Relaxed structures: GaBAs2

Films of GaBAs2 with (11-20) faces were cut to different thicknesses. Each has the bulk's composition, and bare surfaces. Indices refer to the conventional cell of the ordered crystal (R3m). On the cubic axes of the simpler crystal in which B and Ga aren't told apart, (11-20) is of the type {110}. The in-plane lattice was held at the bulk's, and all atoms relaxed.

The (11-20) surface of GaBAs2 (R3m), 3.7 Å film, relaxed in PBEsol (GPAW):
8
Lattice="6.5175 0.0002 0 -2.0897 6.0406 0 0 0 14.8452" pbc="T T F"
As 0.758 3.769 6.075
As 5.47 0.993 6.643
B -0.825 2.982 7.089
Ga 1.3 5.848 7.23
Ga 2.345 2.828 7.615
B -1.869 6.002 7.757
As 4.425 4.013 8.203
As 1.803 0.749 8.771

The (11-20) surface of GaBAs2 (R3m), 5.5 Å film, relaxed in PBEsol (GPAW):
12
Lattice="6.5175 0.0002 0 -2.0897 6.0406 0 0 0 16.6905" pbc="T T F"
As 0.855 3.587 6.1
As 5.646 0.917 6.559
Ga 1.326 5.897 6.72
B -0.816 2.934 7.08
B 6.433 0.092 8.345
As 1.869 0.788 8.345
Ga 1.96 3.217 8.345
As 4.435 3.966 8.345
B -0.816 2.934 9.611
Ga 1.326 5.897 9.97
As 5.646 0.917 10.131
As 0.855 3.587 10.59

The (11-20) surface of GaBAs2 (R3m), 7.4 Å film, relaxed in PBEsol (GPAW):
16
Lattice="6.5175 0.0002 0 -2.0897 6.0406 0 0 0 18.5357" pbc="T T F"
As 0.822 3.602 5.976
As 5.657 0.895 6.643
Ga 1.346 5.834 6.836
B -0.806 2.954 7.02
Ga 2.11 3.129 8.071
B 6.484 0.057 8.428
As 1.919 0.753 8.437
As 4.481 3.919 8.352
B 5.44 3.078 10.108
As 0.874 3.774 10.099
As 5.526 0.899 10.184
Ga 3.155 0.108 10.464
B -1.851 5.974 11.515
Ga 2.391 2.813 11.699
As 4.612 3.915 11.893
As 1.867 0.582 12.56
